Relaxed structures: ScGaN2

In ScGaN2, every Ga atom was replaced by Al or In. Each began in the structure of ScGaN2, and the atoms and the lattice relaxed within its symmetry.

ScInN2 (P3m1), relaxed in PBE (Quantum ESPRESSO):
{"group": "P3m1", "cell": {"a": 3.576, "c": 10.932}, "sites": [["In", "1a", 0, 0, 0.9911], ["In", "1b", "1/3", "2/3", 0.2542], ["N", "1a", 0, 0, 0.1938], ["N", "1a", 0, 0, 0.6888], ["N", "1b", "1/3", "2/3", 0.4569], ["N", "1b", "1/3", "2/3", 0.9302], ["Sc", "1a", 0, 0, 0.4985], ["Sc", "1b", "1/3", "2/3", 0.7364]]}

ScAlN2 (P3m1), held on the lattice of ScGaN2, relaxed in PBE (Quantum ESPRESSO):
{"group": "P3m1", "cell": {"a": 3.367, "c": 10.723}, "sites": [["Al", "1a", 0, 0, 0.0113], ["Al", "1b", "1/3", "2/3", 0.2406], ["N", "1a", 0, 0, 0.1919], ["N", "1a", 0, 0, 0.687], ["N", "1b", "1/3", "2/3", 0.4199], ["N", "1b", "1/3", "2/3", 0.9599], ["Sc", "1a", 0, 0, 0.4843], ["Sc", "1b", "1/3", "2/3", 0.7552]]}
